Relaxed structures: NbMoSe4

The amount of As in NbMoSe4 was varied, by putting it in place of one Se atom (next to 3 Nb) in cells of 54, 24 and 6 atoms. In each cell the atoms and the lattice relaxed.

NbMoSe4 (P-6m2), relaxed in PBE+D3(BJ) (VASP):
{"group": "P-6m2", "cell": {"a": 3.363, "c": 12.281}, "sites": [["Mo", "1a", 0, 0, 0], ["Nb", "1b", 0, 0, 0.5], ["Se", "2h", "1/3", "2/3", 0.3615], ["Se", "2i", "2/3", "1/3", 0.1335]]}

As substituting for Se (next to 3 Nb) in NbMoSe4 (P-6m2), 2.78% As, relaxed in PBE+D3(BJ) (VASP):
{"group": "P3m1", "cell": {"a": 10.094, "c": 12.216}, "sites": [["As", "1a", 0, 0, 0.3548], ["Mo", "3d", 0.2221, 0.111, 0.0007], ["Mo", "3d", 0.2222, 0.4443, 0.0015], ["Mo", "3d", 0.5555, 0.1109, 0.0006], ["Nb", "3d", 0.2166, 0.1083, 0.4978], ["Nb", "3d", 0.2179, 0.4357, 0.5005], ["Nb", "3d", 0.5561, 0.1123, 0.4986], ["Se", "1a", 0, 0, 0.6405], ["Se", "1b", "1/3", "2/3", 0.3662], ["Se", "1b", "1/3", "2/3", 0.6336], ["Se", "1c", "2/3", "1/3", 0.3588], ["Se", "1c", "2/3", "1/3", 0.6386], ["Se", "3d", 0.1102, 0.2204, 0.1354], ["Se", "3d", 0.1108, 0.5554, 0.1351], ["Se", "3d", 0.1113, 0.2226, 0.867], ["Se", "3d", 0.112, 0.556, 0.8669], ["Se", "3d", 0.4444, 0.2222, 0.8667], ["Se", "3d", 0.4445, 0.2223, 0.1345], ["Se", "6e", 0.3339, 0.0008, 0.3602], ["Se", "6e", 0.3344, 0.002, 0.6385]]}

As substituting for Se (next to 3 Nb) in NbMoSe4 (P-6m2), 6.25% As, relaxed in PBE+D3(BJ) (VASP):
{"group": "P3m1", "cell": {"a": 6.727, "c": 12.14}, "sites": [["As", "1a", 0, 0, 0.3541], ["Mo", "1b", "1/3", "2/3", 0.0029], ["Mo", "3d", 0.333, 0.1665, 0.0018], ["Nb", "1b", "1/3", "2/3", 0.4992], ["Nb", "3d", 0.3273, 0.1637, 0.4973], ["Se", "1a", 0, 0, 0.6397], ["Se", "1c", "2/3", "1/3", 0.1363], ["Se", "1c", "2/3", "1/3", 0.8668], ["Se", "3d", 0.0002, 0.5001, 0.3591], ["Se", "3d", 0.1654, 0.3308, 0.1372], ["Se", "3d", 0.1671, 0.3343, 0.8672], ["Se", "3d", 0.5007, 0.0013, 0.6378]]}

As substituting for Se (next to 3 Nb) in NbMoSe4 (P-6m2), 25% As, relaxed in PBE+D3(BJ) (VASP) (doubtful):
6
Lattice="3.3111 0 0 -1.6556 2.8675 0 0 0 12.2567" pbc="T T T"
Mo 0 0 0.077
Se 1.656 0.956 1.734
As 0 1.912 4.257
Nb 0 0 6.084
Se 0 1.912 7.815
Se 1.656 0.956 10.674
